Relaxed structures: RhCo3Ni2Al6

In RhCo3Ni2Al6, one Ni atom in 4 was replaced by Fe, Pd or Ag. All runs used one cell of 24 atoms, in which the atoms and the lattice relaxed.

RhCo3Ni2Al6 (Fmmm), spin-polarized, relaxed in r2SCAN:
{"group": "Fmmm", "cell": {"a": 5.736, "b": 5.748, "c": 17.362}, "sites": [["Al", "8f", 0.25, 0.25, 0.25], ["Al", "16j", 0.25, 0.25, 0.0856], ["Co", "4b", 0, 0, 0.5], ["Co", "8i", 0, 0, 0.3332], ["Ni", "8i", 0, 0, 0.1681], ["Rh", "4a", 0, 0, 0]]}

RhCo3Ni2Al6 (Fmmm), spin-polarized, relaxed in PBEsol:
{"group": "Fmmm", "cell": {"a": 5.745, "b": 5.747, "c": 17.131}, "sites": [["Al", "8f", 0.25, 0.25, 0.25], ["Al", "16j", 0.25, 0.25, 0.0862], ["Co", "4b", 0, 0, 0.5], ["Co", "8i", 0, 0, 0.3329], ["Ni", "8i", 0, 0, 0.1694], ["Rh", "4a", 0, 0, 0]]}

RhCo3Ni2Al6 (started in Fmmm), spin-polarized, relaxed in r2SCAN+rVV10:
{"group": "I4/mmm", "cell": {"a": 4.052, "c": 17.334}, "sites": [["Al", "4d", 0, 0.5, 0.25], ["Al", "8g", 0, 0.5, 0.0856], ["Co", "2b", 0, 0, 0.5], ["Co", "4e", 0, 0, 0.3331], ["Ni", "4e", 0, 0, 0.1681], ["Rh", "2a", 0, 0, 0]]}

Fe substituting for Ni in RhCo3Ni2Al6 (Fmmm), 1 in 4, spin-polarized, relaxed in r2SCAN (doubtful):
24
Lattice="4.0729 4.0729 0 4.0738 -4.0738 0 -2.0364 -2.0364 -8.6201" pbc="T T T"
Rh 2.037 -2.037 -8.597
Co 0 0 -8.617
Co 4.073 0 -8.609
Al 2.05 -4.078 -7.149
Al 4.078 -2.05 -7.149
Al -0.005 -2.024 -7.149
Al 2.024 0.005 -7.149
Co 4.073 0 -5.766
Ni 2.037 -2.037 -5.722
Co 0 0 -5.699
Ni 2.036 2.036 -5.728
Al 4.073 -2.019 -4.3
Al 2.055 -0.001 -4.3
Al 6.092 0 -4.3
Al 4.074 2.018 -4.3
Co 2.037 -2.037 -2.875
Ni 0 0 -2.895
Fe 4.073 0 -2.908
Co 2.036 2.036 -2.899
Al 4.081 -2.018 -1.482
Al 2.055 0.008 -1.482
Al 6.091 -0.009 -1.482
Al 4.065 2.017 -1.482
Rh 0 0 -0.022

Fe substituting for Ni in RhCo3Ni2Al6 (Fmmm), 1 in 4, spin-polarized, relaxed in PBEsol:
24
Lattice="4.0571 4.0571 0 4.0588 -4.0588 0 -2.0286 -2.0286 -8.547" pbc="T T T"
Rh 2.029 -2.029 -8.525
Co 0 0 -8.536
Co 4.058 -0.001 -8.531
Al 2.036 -4.066 -7.074
Al -0.007 -2.023 -7.074
Al 4.066 -2.036 -7.074
Al 2.023 0.007 -7.074
Ni 2.029 -2.029 -5.67
Co 0 0 -5.659
Co 4.058 -0.001 -5.71
Ni 2.029 2.029 -5.661
Al 4.058 -2.009 -4.266
Al 2.05 -0.001 -4.266
Al 6.066 -0.001 -4.266
Al 4.058 2.007 -4.266
Co 2.029 -2.029 -2.861
Ni 0 0 -2.897
Fe 4.058 -0.001 -2.887
Co 2.029 2.029 -2.859
Al 4.058 -2.01 -1.482
Al 2.049 -0.001 -1.482
Al 6.067 -0.001 -1.482
Al 4.058 2.008 -1.482
Rh 0 0 -0.029

Fe substituting for Ni in RhCo3Ni2Al6 (Fmmm), 1 in 4, spin-polarized, relaxed in r2SCAN+rVV10 (doubtful):
24
Lattice="4.0633 4.0633 0 4.0638 -4.0638 0 -2.0317 -2.0317 -8.601" pbc="T T T"
Rh 2.032 -2.032 -8.578
Co 0 0 -8.599
Co 4.064 0 -8.59
Al 2.045 -4.068 -7.132
Al -0.005 -2.019 -7.132
Al 4.068 -2.045 -7.132
Al 2.019 0.005 -7.132
Co 4.064 0 -5.753
Ni 2.032 -2.032 -5.709
Co 0 0 -5.687
Ni 2.032 2.032 -5.715
Al 4.063 -2.014 -4.291
Al 2.05 -0.001 -4.291
Al 6.077 0.001 -4.291
Al 4.064 2.013 -4.291
Co 2.032 -2.032 -2.868
Ni 0 0 -2.888
Fe 4.064 0 -2.902
Co 2.032 2.032 -2.893
Al 4.071 -2.013 -1.479
Al 2.05 0.007 -1.479
Al 6.077 -0.008 -1.479
Al 4.056 2.013 -1.479
Rh 0 0 -0.022

Pd substituting for Ni in RhCo3Ni2Al6 (Fmmm), 1 in 4, spin-polarized, relaxed in r2SCAN (doubtful):
24
Lattice="4.0958 4.0958 0 4.0978 -4.0978 0 -2.0479 -2.0479 -8.7106" pbc="T T T"
Rh 2.049 -2.049 -8.706
Co 0 0 -8.697
Co 4.097 -0.001 -8.701
Rh 2.048 2.048 -8.679
Al 2.051 -4.09 -7.225
Al 4.09 -2.051 -7.225
Al 0.007 -2.047 -7.225
Al 2.047 -0.007 -7.225
Ni 2.049 -2.049 -5.787
Co 0 0 -5.819
Co 4.097 -0.001 -5.817
Ni 2.048 2.048 -5.8
Al 2.094 -4.098 -4.388
Al 4.098 -2.094 -4.388
Al 0 -2.004 -4.388
Al 2.004 0 -4.388
Co 2.049 -2.049 -2.895
Ni 0 0 -2.92
Pd 4.097 -0.001 -2.939
Co 2.048 2.048 -2.927
Al 4.106 -2.083 -1.452
Al 2.014 0.008 -1.452
Al 6.179 -0.01 -1.452
Al 4.088 2.081 -1.452

Pd substituting for Ni in RhCo3Ni2Al6 (Fmmm), 1 in 4, spin-polarized, relaxed in PBEsol:
24
Lattice="4.0735 4.0735 0 4.0759 -4.0759 0 -2.0368 -2.0368 -8.6663" pbc="T T T"
Co 0 0 -8.659
Co 4.075 -0.001 -8.654
Rh 2.037 2.037 -8.62
Al 2.032 -4.066 -7.172
Al 0.01 -2.044 -7.172
Al 4.066 -2.032 -7.172
Al 2.044 -0.01 -7.172
Co 0 0 -5.819
Co 4.075 -0.001 -5.77
Ni 2.038 -2.038 -5.74
Ni 2.037 2.037 -5.74
Al 2.089 -4.076 -4.37
Al 4.076 -2.089 -4.37
Al 0 -1.987 -4.37
Al 1.987 0 -4.37
Co 2.038 -2.038 -2.893
Ni 0 0 -2.931
Pd 4.075 -0.001 -2.938
Co 2.037 2.037 -2.894
Al 4.076 -2.08 -1.458
Al 1.996 0 -1.458
Al 6.153 -0.002 -1.458
Al 4.074 2.077 -1.458
Rh 4.075 -0.001 -0.006

Pd substituting for Ni in RhCo3Ni2Al6 (Fmmm), 1 in 4, spin-polarized, relaxed in r2SCAN+rVV10 (doubtful):
24
Lattice="4.086 4.086 0 4.0878 -4.0878 0 -2.043 -2.043 -8.6937" pbc="T T T"
Rh 2.044 -2.044 -8.69
Co 0 0 -8.681
Co 4.087 -0.001 -8.684
Rh 2.043 2.043 -8.66
Al 2.045 -4.08 -7.21
Al 0.008 -2.042 -7.21
Al 4.08 -2.045 -7.21
Al 2.042 -0.008 -7.21
Ni 2.044 -2.044 -5.776
Co 0 0 -5.81
Co 4.087 -0.001 -5.804
Ni 2.043 2.043 -5.788
Al 2.088 -4.088 -4.379
Al 4.088 -2.088 -4.379
Al 0 -1.999 -4.379
Al 1.999 0 -4.379
Co 2.044 -2.044 -2.89
Ni 0 0 -2.916
Pd 4.087 -0.001 -2.932
Co 2.043 2.043 -2.92
Al 4.095 -2.079 -1.45
Al 2.009 0.008 -1.45
Al 6.165 -0.009 -1.45
Al 4.078 2.077 -1.45

Ag substituting for Ni in RhCo3Ni2Al6 (Fmmm), 1 in 4, spin-polarized, relaxed in r2SCAN:
24
Lattice="4.1136 4.1136 0 4.1156 -4.1156 0 -2.0568 -2.0568 -8.7408" pbc="T T T"
Co 0 0 -8.724
Co 4.115 -0.001 -8.73
Rh 2.057 2.057 -8.674
Al 2.047 -4.101 -7.257
Al 0.015 -2.068 -7.257
Al 4.101 -2.047 -7.257
Al 2.068 -0.015 -7.257
Co 0 0 -5.876
Ni 2.058 -2.058 -5.812
Co 4.115 -0.001 -5.802
Ni 2.057 2.057 -5.82
Al 2.137 -4.117 -4.431
Al 4.117 -2.137 -4.431
Al -0.001 -1.978 -4.431
Al 1.978 0.001 -4.431
Co 2.058 -2.058 -2.933
Ni 0 0 -2.928
Ag 4.115 -0.001 -2.946
Co 2.057 2.057 -2.936
Al 4.118 -2.121 -1.423
Al 1.994 0.002 -1.423
Al 6.235 -0.004 -1.423
Al 4.112 2.119 -1.423
Rh 4.115 -0.001 -0.007

Ag substituting for Ni in RhCo3Ni2Al6 (Fmmm), 1 in 4, spin-polarized, relaxed in PBEsol:
24
Lattice="4.0665 4.0665 0 4.0712 -4.0712 0 -2.0332 -2.0332 -8.7828" pbc="T T T"
Co 0 0 -8.772
Co 4.069 -0.002 -8.774
Rh 2.033 2.033 -8.697
Al 2.024 -4.051 -7.271
Al 0.02 -2.047 -7.271
Al 4.051 -2.024 -7.271
Al 2.047 -0.02 -7.271
Co 0 0 -5.935
Ni 2.036 -2.036 -5.808
Co 4.069 -0.002 -5.847
Ni 2.033 2.033 -5.822
Al 2.114 -4.072 -4.451
Al 4.072 -2.114 -4.451
Al -0.001 -1.957 -4.451
Al 1.957 0.001 -4.451
Ni 0 0 -2.969
Ag 4.069 -0.002 -2.985
Co 2.036 -2.036 -2.921
Co 2.033 2.033 -2.925
Al 4.072 -2.103 -1.453
Al 1.968 0 -1.453
Al 6.17 -0.005 -1.453
Al 4.066 2.099 -1.453
Rh 4.069 -0.002 -0.018

Ag substituting for Ni in RhCo3Ni2Al6 (Fmmm), 1 in 4, spin-polarized, relaxed in r2SCAN+rVV10:
24
Lattice="4.1032 4.1032 0 4.1052 -4.1052 0 -2.0516 -2.0516 -8.7252" pbc="T T T"
Co 0 0 -8.708
Co 4.104 -0.001 -8.715
Rh 2.052 2.052 -8.657
Al 2.042 -4.09 -7.243
Al 0.015 -2.063 -7.243
Al 4.09 -2.042 -7.243
Al 2.063 -0.015 -7.243
Co 0 0 -5.867
Ni 2.053 -2.053 -5.8
Co 4.104 -0.001 -5.792
Ni 2.052 2.052 -5.81
Al 2.131 -4.106 -4.422
Al 4.106 -2.131 -4.422
Al -0.001 -1.974 -4.422
Al 1.974 0.001 -4.422
Co 2.053 -2.053 -2.926
Ni 0 0 -2.925
Ag 4.104 -0.001 -2.94
Co 2.052 2.052 -2.93
Al 4.107 -2.116 -1.422
Al 1.989 0.002 -1.422
Al 6.219 -0.004 -1.422
Al 4.101 2.114 -1.422
Rh 4.104 -0.001 -0.009
